Relaxed structures: Cu2SiSe3

The Si and Cu atoms of Cu2SiSe3 were arranged in different patterns on the sites that they share. All patterns used one cell of 12 atoms with 6 of these sites, and the atoms and the lattice relaxed.

Cu2SiSe3 (Cm), relaxed in r2SCAN (VASP):
{"group": "Cm", "cell": {"a": 6.765, "b": 11.55, "c": 3.888, "beta": 125.06}, "sites": [["Cu", "4b", 0.0005, 0.3358, 0.0001], ["Se", "2a", 0.2724, 0.5, 0.2728], ["Se", "4b", 0.2517, 0.1654, 0.2516], ["Si", "2a", 0.0343, 0, 0.0347]]}

Cu2SiSe3 (Cm), relaxed in optB86b-vdW (VASP):
{"group": "Cm", "cell": {"a": 6.79, "b": 11.589, "c": 3.928, "beta": 125.35}, "sites": [["Cu", "4b", 0.499, 0.1643, 0.9991], ["Se", "2a", 0.2708, 0.5, 0.2707], ["Se", "4b", 0.2544, 0.1666, 0.2544], ["Si", "2a", 0.0333, 0, 0.0333]]}

Cu2SiSe3 (Cm), Cm order with 56% unlike pairs, relaxed in r2SCAN (VASP):
{"group": "Cm", "cell": {"a": 6.765, "b": 11.55, "c": 3.888, "beta": 125.06}, "sites": [["Cu", "4b", 0.3338, 0.3358, 0.0001], ["Se", "2a", 0.1057, 0, 0.2728], ["Se", "4b", 0.0851, 0.3346, 0.2517], ["Si", "2a", 0.3676, 0, 0.0346]]}

Cu2SiSe3 (started in Cm), Cm order with 56% unlike pairs, relaxed in PBEsol (GPAW) (doubtful: it relaxed to a cell whose proportions differ from the given one's by over 8%):
{"group": "Imm2", "cell": {"a": 3.9, "b": 11.496, "c": 5.478}, "sites": [["Cu", "4d", 0, 0.1642, 0.0009], ["Se", "2a", 0, 0, 0.7303], ["Se", "4d", 0, 0.3328, 0.7449], ["Si", "2b", 0, 0.5, 0.9672]]}

Cu2SiSe3 (Cc), relaxed in r2SCAN (VASP):
{"group": "Cc", "cell": {"a": 6.677, "b": 11.732, "c": 6.679, "beta": 108.46}, "sites": [["Cu", "4a", 0.2335, 0.0871, 0.9984], ["Cu", "4a", 0.2426, 0.2546, 0.5002], ["Se", "4a", 0.1162, 0.0845, 0.6199], ["Se", "4a", 0.1212, 0.4214, 0.6419], ["Se", "4a", 0.1212, 0.2585, 0.1237], ["Si", "4a", 0.2598, 0.4153, 0.0213]]}

Cu2SiSe3 (Cm), Cm order with 50% unlike pairs, relaxed in PBEsol (GPAW) (doubtful: it relaxed to a cell whose proportions differ from the given one's by over 8%):
{"group": "Cm", "cell": {"a": 6.801, "b": 11.658, "c": 6.656, "beta": 109.85}, "sites": [["Cu", "2a", 0.0114, 0, 0.023], ["Cu", "2a", 0.4899, 0, 0.4946], ["Cu", "4b", 0.4979, 0.1666, 0.0246], ["Se", "2a", 0.3709, 0, 0.1225], ["Se", "2a", 0.3742, 0.5, 0.6351], ["Se", "4b", 0.3655, 0.3356, 0.1227], ["Se", "4b", 0.3702, 0.1715, 0.6367], ["Si", "4b", 0.4877, 0.3342, 0.4839]]}

Cu2SiSe3 (Cm), Cm order with 50% unlike pairs, relaxed in optB86b-vdW (VASP):
{"group": "Cm", "cell": {"a": 6.867, "b": 11.763, "c": 6.712, "beta": 109.81}, "sites": [["Cu", "2a", 0.0125, 0, 0.024], ["Cu", "2a", 0.4887, 0, 0.4934], ["Cu", "4b", 0.4987, 0.1663, 0.0267], ["Se", "2a", 0.3706, 0, 0.1218], ["Se", "2a", 0.3749, 0.5, 0.6338], ["Se", "4b", 0.3659, 0.3356, 0.1231], ["Se", "4b", 0.3691, 0.1725, 0.6361], ["Si", "4b", 0.4874, 0.3342, 0.4831]]}
